IrCo6Ag5 (Cmmm)

This crystal was derived from IrCo6Ni5 (Cmmm) by replacing Ni by Ag.

Method
Structure relaxed by r2SCAN in a DFT program. Also run on that structure: the hybrid HSE06. Relaxed separately: PBEsol and the machine-learned potential SevenNet-l3i5.

Computing times, on virtual CPUs of a shared AMD EPYC server
Method | k-points | One run
r2SCAN | 10×10×5 | 2.9 min on 4 CPUs
PBEsol | 10×10×5 | 2.6 min on 2 CPUs
r2SCAN+rVV10 | 10×10×5 | 2.4 min on 2 CPUs
HSE06 | 10×10×5 | 3.3 min on 16 CPUs
HSE12 | 10×10×5 | 3.8 min on 16 CPUs
SevenNet-l3i5 | n/a | under 1 s on 1 CPU
PBEsol+DMFT (w2dynamics) | 10×10×4 | not given
One run is the wall time to compute the 12-atom cell from scratch, at fixed geometry with those k-points, plus any analysis of its bands, orbitals and charges, which differs between methods. DMFT's k-points and times are for primitive cells, which can have fewer atoms, and one run covers its bands and all the iterations of its loop.

A machine-learned potential finds that this structure, once disturbed, distorts and gains at least 36 meV per atom. r2SCAN tends to overstate a metal's moments. HSE06 tends to make a metal's bands too wide and its moments too large, so a GGA is often nearer to measurement. The density of states is a broadened average over interpolated bands, and can be 20% or more from the value at the Fermi level itself. Bulk IrCo6Ag5 was computed with parallel spins. At its relaxed geometry under PBEsol, the lower of two antiparallel starts ends about 20 meV per magnetic atom higher, and no other order was tried.

Properties
Formation energy (eV/atom): r2SCAN gives 0.375, PBEsol gives 0.444, SevenNet-l3i5 gives 0.418
Spin moment per atom (μB): r2SCAN gives 1.06, HSE06 gives 1.11, PBEsol gives 0.93
Volume per atom (Å³): r2SCAN gives 14.24, PBEsol gives 13.46, SevenNet-l3i5 gives 14.25
Bulk modulus (GPa): SevenNet-l3i5 gives 150
Density of states within 0.4 eV of E_F (states/eV per atom): r2SCAN gives 0.63, HSE06 gives 0.29, PBEsol gives 1.26
Highest phonon at Γ (cm⁻¹): PBEsol gives 245, SevenNet-l3i5 gives 242

It has no band gap in r2SCAN, and the states at the Fermi level are mainly Co d. It has none in HSE06 or HSE12 either. Dynamical mean-field theory (PBEsol+DMFT in w2dynamics; U = 7.3 eV and J = 0.88 eV on Co d) describes the paramagnet at 600 K. Such results depend on U and J. The paramagnet is a bad metal, in which d electrons of Co scatter too strongly to form quasiparticles, so it has no mass enhancement. It has unscreened d moments of up to 1.8 μB.

Stability
At 0 K, PBEsol finds no imaginary vibration at the zone centre, though SevenNet-l3i5 finds a vibration that is very soft or unstable. In r2SCAN it is unstable against its elements.

Structure
Orthorhombic, Cmmm (No. 65), with a = 3.924 Å, b = 11.212 Å, c = 7.769 Å
Co 4k (0, 0, 0.264), 8n (0, 0.3411, 0.257)
Ag 2b (0, 1/2, 0), 4i (0, 0.1677, 0), 4j (0, 0.1693, 1/2)
Ir 2c (0, 1/2, 1/2)